Relaxed structures: PdNi2In

Biaxial strain was applied to PdNi2In in the (001) plane. Positive strain is tensile. The atoms and the rest of the lattice relaxed, so that the only stress is the imposed one.

PdNi2In (P4/mmm), -1% biaxial strain in the (001) plane, spin-polarized, relaxed in r2SCAN (VASP):
{"group": "P4/mmm", "cell": {"a": 3.806, "c": 3.811}, "sites": [["In", "1c", 0.5, 0.5, 0], ["Ni", "2e", 0, 0.5, 0.5], ["Pd", "1a", 0, 0, 0]]}

PdNi2In (P4/mmm), -1% biaxial strain in the (001) plane, spin-polarized, relaxed in PBEsol (VASP):
{"group": "P4/mmm", "cell": {"a": 3.791, "c": 3.768}, "sites": [["In", "1c", 0.5, 0.5, 0], ["Ni", "2e", 0, 0.5, 0.5], ["Pd", "1a", 0, 0, 0]]}

PdNi2In (P4/mmm), +1% biaxial strain in the (001) plane, spin-polarized, relaxed in r2SCAN (VASP):
{"group": "P4/mmm", "cell": {"a": 3.883, "c": 3.707}, "sites": [["In", "1c", 0.5, 0.5, 0], ["Ni", "2e", 0, 0.5, 0.5], ["Pd", "1a", 0, 0, 0]]}

PdNi2In (P4/mmm), +1% biaxial strain in the (001) plane, spin-polarized, relaxed in PBEsol (VASP):
{"group": "P4/mmm", "cell": {"a": 3.867, "c": 3.659}, "sites": [["In", "1c", 0.5, 0.5, 0], ["Ni", "2e", 0, 0.5, 0.5], ["Pd", "1a", 0, 0, 0]]}

PdNi2In (P4/mmm), +2% biaxial strain in the (001) plane, spin-polarized, relaxed in r2SCAN (VASP):
{"group": "P4/mmm", "cell": {"a": 3.921, "c": 3.654}, "sites": [["In", "1c", 0.5, 0.5, 0], ["Ni", "2e", 0, 0.5, 0.5], ["Pd", "1a", 0, 0, 0]]}

PdNi2In (P4/mmm), +2% biaxial strain in the (001) plane, spin-polarized, relaxed in PBEsol (VASP):
{"group": "P4/mmm", "cell": {"a": 3.905, "c": 3.6}, "sites": [["In", "1c", 0.5, 0.5, 0], ["Ni", "2e", 0, 0.5, 0.5], ["Pd", "1a", 0, 0, 0]]}

PdNi2In (P4/mmm), +2% biaxial strain in the (001) plane, other dimensions held, spin-polarized, relaxed in r2SCAN (VASP):
{"group": "P4/mmm", "cell": {"a": 3.921, "c": 3.761}, "sites": [["In", "1c", 0.5, 0.5, 0], ["Ni", "2e", 0, 0.5, 0.5], ["Pd", "1a", 0, 0, 0]]}

PdNi2In (P4/mmm), +2% biaxial strain in the (001) plane, other dimensions held, spin-polarized, relaxed in PBEsol (VASP):
{"group": "P4/mmm", "cell": {"a": 3.905, "c": 3.715}, "sites": [["In", "1c", 0.5, 0.5, 0], ["Ni", "2e", 0, 0.5, 0.5], ["Pd", "1a", 0, 0, 0]]}
